Crystal record: Li5Al4 (P-3m1)

The starting structure is that of Li5In4 (P-3m1), with In replaced by Al.

The geometry is from PBEsol (GPAW, 350 eV cutoff) under symmetry constraints. Values from the machine-learned potential SevenNet-0 follow a separate relaxation.

Computing times, on virtual CPUs of a shared server
Method | k-points | One run
PBEsol (GPAW) | 9×9×4 | 35 s on 2 CPUs
SevenNet-0 | n/a | under 1 s on 1 CPU
One run is the wall time to compute the 9-atom cell from scratch, at fixed geometry with those k-points, plus any analysis of its bands, orbitals and charges, which differs between methods.

The density of states is a broadened average over interpolated bands, and can be 20% or more from the value at the Fermi level itself.

Property | PBEsol | SevenNet-0
Formation energy (eV/atom) | −0.179 | −0.182
Volume per atom (Å³) | 15.93 | 16.09
Bulk modulus (GPa) | 44 | 39
Density of states at E_F (states/eV per atom) | 0.15 | n/a
Shear modulus (GPa) | 40 | 16
Highest phonon at Γ (cm⁻¹) | 396 | 321

It has no band gap in PBEsol, and the states at the Fermi level are mainly Al p.

At 0 K, PBEsol finds no imaginary vibration at the zone centre.

The crystal is trigonal (P-3m1). Its primitive cell in POSCAR format:
Li5Al4
1.0
4.4428 0 0
-2.2214 3.8475 0
0 0 8.3871
Li Al
5 4
Direct
0.6667 0.3333 0.3823
0.3333 0.6667 0.6177
0 0 0.5
0.6667 0.3333 0.0535
0.3333 0.6667 0.9465
0 0 0.8328
0 0 0.1672
0.6667 0.3333 0.7236
0.3333 0.6667 0.2764